Relaxed structures: SnPbSi4Ge6

Biaxial strain was applied to SnPbSi4Ge6 in the (010) plane. Positive strain is tensile. Indices refer to the conventional cell of the ordered crystal (Pm). The atoms and the rest of the lattice relaxed, so that the only stress is the imposed one.

SnPbSi4Ge6 (Pm), relaxed in optB88-vdW (SIESTA):
{"group": "Pm", "cell": {"a": 5.901, "b": 4.158, "c": 12.454, "beta": 90.01}, "sites": [["Ge", "1a", 0.0025, 0, 0.912], ["Ge", "1a", 0.2601, 0, 0.0721], ["Ge", "1a", 0.2729, 0, 0.4328], ["Ge", "1b", 0.5025, 0.5, 0.0842], ["Ge", "1b", 0.7593, 0.5, 0.9223], ["Ge", "1b", 0.7718, 0.5, 0.5728], ["Pb", "1a", 0.9951, 0, 0.2541], ["Si", "1a", 0.0049, 0, 0.5836], ["Si", "1a", 0.2234, 0, 0.745], ["Si", "1b", 0.5046, 0.5, 0.4203], ["Si", "1b", 0.7092, 0.5, 0.2551], ["Sn", "1b", 0.4938, 0.5, 0.7458]]}

SnPbSi4Ge6 (Pm), -1.5% biaxial strain in the (010) plane, relaxed in r2SCAN (VASP):
{"group": "Pm", "cell": {"a": 5.692, "b": 4.105, "c": 12.007, "beta": 90.02}, "sites": [["Ge", "1a", 0.0006, 0, 0.0868], ["Ge", "1a", 0.2635, 0, 0.9278], ["Ge", "1a", 0.275, 0, 0.5675], ["Ge", "1b", 0.5005, 0.5, 0.9166], ["Ge", "1b", 0.7622, 0.5, 0.077], ["Ge", "1b", 0.7733, 0.5, 0.4276], ["Pb", "1a", 0.9924, 0, 0.7462], ["Si", "1a", 0.0027, 0, 0.417], ["Si", "1a", 0.2235, 0, 0.2542], ["Si", "1b", 0.5025, 0.5, 0.5797], ["Si", "1b", 0.7115, 0.5, 0.7458], ["Sn", "1b", 0.4923, 0.5, 0.2537]]}

SnPbSi4Ge6 (Pm), -1.5% biaxial strain in the (010) plane, relaxed in PBE (GPAW):
{"group": "Pm", "cell": {"a": 5.765, "b": 4.159, "c": 12.163, "beta": 90.05}, "sites": [["Ge", "1a", 0.0005, 0, 0.0875], ["Ge", "1a", 0.2622, 0, 0.9276], ["Ge", "1a", 0.2753, 0, 0.5676], ["Ge", "1b", 0.5004, 0.5, 0.916], ["Ge", "1b", 0.761, 0.5, 0.0775], ["Ge", "1b", 0.7737, 0.5, 0.4274], ["Pb", "1a", 0.9921, 0, 0.7458], ["Si", "1a", 0.0036, 0, 0.4166], ["Si", "1a", 0.2244, 0, 0.2549], ["Si", "1b", 0.5035, 0.5, 0.5799], ["Si", "1b", 0.7119, 0.5, 0.7452], ["Sn", "1b", 0.4914, 0.5, 0.2541]]}

SnPbSi4Ge6 (Pm), -1.5% biaxial strain in the (010) plane, relaxed in optB88-vdW (SIESTA):
{"group": "Pm", "cell": {"a": 5.811, "b": 4.193, "c": 12.261, "beta": 90.08}, "sites": [["Ge", "1a", 0.0004, 0, 0.0876], ["Ge", "1a", 0.2622, 0, 0.928], ["Ge", "1a", 0.2753, 0, 0.5672], ["Ge", "1b", 0.5005, 0.5, 0.9162], ["Ge", "1b", 0.7609, 0.5, 0.0774], ["Ge", "1b", 0.7734, 0.5, 0.4273], ["Pb", "1a", 0.9933, 0, 0.7458], ["Si", "1a", 0.003, 0, 0.4166], ["Si", "1a", 0.2246, 0, 0.2548], ["Si", "1b", 0.5031, 0.5, 0.5797], ["Si", "1b", 0.7115, 0.5, 0.7453], ["Sn", "1b", 0.4918, 0.5, 0.254]]}

SnPbSi4Ge6 (Pm), -3% biaxial strain in the (010) plane, relaxed in r2SCAN (VASP):
{"group": "Pm", "cell": {"a": 5.605, "b": 4.142, "c": 11.824, "beta": 90.02}, "sites": [["Ge", "1a", 0.2655, 0, 0.9278], ["Ge", "1a", 0.2774, 0, 0.5675], ["Ge", "1a", 0.9986, 0, 0.0865], ["Ge", "1b", 0.4984, 0.5, 0.9168], ["Ge", "1b", 0.7642, 0.5, 0.0769], ["Ge", "1b", 0.7756, 0.5, 0.4278], ["Pb", "1a", 0.9902, 0, 0.7461], ["Si", "1a", 0.0007, 0, 0.4173], ["Si", "1a", 0.2252, 0, 0.2542], ["Si", "1b", 0.5005, 0.5, 0.5795], ["Si", "1b", 0.7132, 0.5, 0.7459], ["Sn", "1b", 0.4905, 0.5, 0.2538]]}

SnPbSi4Ge6 (Pm), -3% biaxial strain in the (010) plane, relaxed in PBE (GPAW):
{"group": "Pm", "cell": {"a": 5.677, "b": 4.198, "c": 11.978, "beta": 90.05}, "sites": [["Ge", "1a", 0.2642, 0, 0.9275], ["Ge", "1a", 0.2782, 0, 0.5674], ["Ge", "1a", 0.9982, 0, 0.0873], ["Ge", "1b", 0.4981, 0.5, 0.9162], ["Ge", "1b", 0.763, 0.5, 0.0775], ["Ge", "1b", 0.7763, 0.5, 0.4276], ["Pb", "1a", 0.9898, 0, 0.7455], ["Si", "1a", 0.0015, 0, 0.4169], ["Si", "1a", 0.226, 0, 0.2548], ["Si", "1b", 0.5015, 0.5, 0.5797], ["Si", "1b", 0.7138, 0.5, 0.7453], ["Sn", "1b", 0.4894, 0.5, 0.2543]]}

SnPbSi4Ge6 (Pm), -3% biaxial strain in the (010) plane, relaxed in optB88-vdW (SIESTA):
{"group": "Pm", "cell": {"a": 5.722, "b": 4.232, "c": 12.074, "beta": 90.08}, "sites": [["Ge", "1a", 0.2648, 0, 0.9277], ["Ge", "1a", 0.2778, 0, 0.5672], ["Ge", "1a", 0.9982, 0, 0.0873], ["Ge", "1b", 0.4982, 0.5, 0.9162], ["Ge", "1b", 0.7632, 0.5, 0.0776], ["Ge", "1b", 0.776, 0.5, 0.4277], ["Pb", "1a", 0.9906, 0, 0.7456], ["Si", "1a", 0.0009, 0, 0.4169], ["Si", "1a", 0.2262, 0, 0.2548], ["Si", "1b", 0.5009, 0.5, 0.5795], ["Si", "1b", 0.7133, 0.5, 0.7454], ["Sn", "1b", 0.49, 0.5, 0.2543]]}

SnPbSi4Ge6 (Pm), -4.5% biaxial strain in the (010) plane, relaxed in r2SCAN (VASP):
{"group": "Pm", "cell": {"a": 5.519, "b": 4.192, "c": 11.641, "beta": 90.02}, "sites": [["Ge", "1a", 0.2681, 0, 0.9277], ["Ge", "1a", 0.2815, 0, 0.5672], ["Ge", "1a", 0.9956, 0, 0.0864], ["Ge", "1b", 0.4956, 0.5, 0.917], ["Ge", "1b", 0.7668, 0.5, 0.077], ["Ge", "1b", 0.7796, 0.5, 0.428], ["Pb", "1a", 0.9873, 0, 0.7456], ["Si", "1a", 0.2273, 0, 0.2544], ["Si", "1a", 0.9976, 0, 0.4179], ["Si", "1b", 0.4977, 0.5, 0.5788], ["Si", "1b", 0.7152, 0.5, 0.7458], ["Sn", "1b", 0.4878, 0.5, 0.2542]]}

SnPbSi4Ge6 (Pm), -4.5% biaxial strain in the (010) plane, relaxed in PBE (GPAW):
{"group": "Pm", "cell": {"a": 5.589, "b": 4.249, "c": 11.792, "beta": 90.05}, "sites": [["Ge", "1a", 0.2668, 0, 0.9273], ["Ge", "1a", 0.2823, 0, 0.567], ["Ge", "1a", 0.9953, 0, 0.0871], ["Ge", "1b", 0.4953, 0.5, 0.9165], ["Ge", "1b", 0.7655, 0.5, 0.0777], ["Ge", "1b", 0.7803, 0.5, 0.4279], ["Pb", "1a", 0.987, 0, 0.7449], ["Si", "1a", 0.2282, 0, 0.255], ["Si", "1a", 0.9981, 0, 0.4175], ["Si", "1b", 0.4985, 0.5, 0.579], ["Si", "1b", 0.7159, 0.5, 0.7452], ["Sn", "1b", 0.4867, 0.5, 0.2548]]}

SnPbSi4Ge6 (Pm), -4.5% biaxial strain in the (010) plane, relaxed in optB88-vdW (SIESTA):
{"group": "Pm", "cell": {"a": 5.634, "b": 4.28, "c": 11.888, "beta": 90.08}, "sites": [["Ge", "1a", 0.2671, 0, 0.9279], ["Ge", "1a", 0.2821, 0, 0.5668], ["Ge", "1a", 0.995, 0, 0.087], ["Ge", "1b", 0.4949, 0.5, 0.9166], ["Ge", "1b", 0.7656, 0.5, 0.0775], ["Ge", "1b", 0.7794, 0.5, 0.4279], ["Pb", "1a", 0.9882, 0, 0.7451], ["Si", "1a", 0.2279, 0, 0.2547], ["Si", "1a", 0.9983, 0, 0.4172], ["Si", "1b", 0.4987, 0.5, 0.5793], ["Si", "1b", 0.7155, 0.5, 0.7456], ["Sn", "1b", 0.4874, 0.5, 0.2545]]}

SnPbSi4Ge6 (Pm), -4.5% biaxial strain in the (010) plane, other dimensions held, relaxed in r2SCAN (VASP):
{"group": "Pm", "cell": {"a": 5.519, "b": 4.072, "c": 11.641, "beta": 90.02}, "sites": [["Ge", "1a", 0.2654, 0, 0.9277], ["Ge", "1a", 0.2787, 0, 0.5669], ["Ge", "1a", 0.9975, 0, 0.0863], ["Ge", "1b", 0.4975, 0.5, 0.917], ["Ge", "1b", 0.7642, 0.5, 0.0768], ["Ge", "1b", 0.7768, 0.5, 0.4284], ["Pb", "1a", 0.9911, 0, 0.7455], ["Si", "1a", 0.225, 0, 0.254], ["Si", "1a", 0.9996, 0, 0.4173], ["Si", "1b", 0.4997, 0.5, 0.5796], ["Si", "1b", 0.7132, 0.5, 0.7462], ["Sn", "1b", 0.4912, 0.5, 0.2542]]}

SnPbSi4Ge6 (Pm), -4.5% biaxial strain in the (010) plane, other dimensions held, relaxed in PBE (GPAW):
{"group": "Pm", "cell": {"a": 5.589, "b": 4.124, "c": 11.792, "beta": 90.05}, "sites": [["Ge", "1a", 0.2641, 0, 0.9273], ["Ge", "1a", 0.2792, 0, 0.5667], ["Ge", "1a", 0.9974, 0, 0.087], ["Ge", "1b", 0.4975, 0.5, 0.9165], ["Ge", "1b", 0.763, 0.5, 0.0776], ["Ge", "1b", 0.7773, 0.5, 0.4283], ["Pb", "1a", 0.9908, 0, 0.7449], ["Si", "1a", 0.0001, 0, 0.4169], ["Si", "1a", 0.2259, 0, 0.2547], ["Si", "1b", 0.5004, 0.5, 0.5797], ["Si", "1b", 0.7139, 0.5, 0.7456], ["Sn", "1b", 0.4902, 0.5, 0.2548]]}

SnPbSi4Ge6 (Pm), -4.5% biaxial strain in the (010) plane, other dimensions held, relaxed in optB88-vdW (SIESTA):
{"group": "Pm", "cell": {"a": 5.634, "b": 4.162, "c": 11.888, "beta": 90.08}, "sites": [["Ge", "1a", 0.2642, 0, 0.9277], ["Ge", "1a", 0.279, 0, 0.5665], ["Ge", "1a", 0.9975, 0, 0.087], ["Ge", "1b", 0.4976, 0.5, 0.9165], ["Ge", "1b", 0.763, 0.5, 0.0774], ["Ge", "1b", 0.7769, 0.5, 0.4284], ["Pb", "1a", 0.9913, 0, 0.745], ["Si", "1a", 0.226, 0, 0.2545], ["Si", "1a", 0, 0, 0.4169], ["Si", "1b", 0.5002, 0.5, 0.5796], ["Si", "1b", 0.7135, 0.5, 0.7457], ["Sn", "1b", 0.4908, 0.5, 0.2547]]}
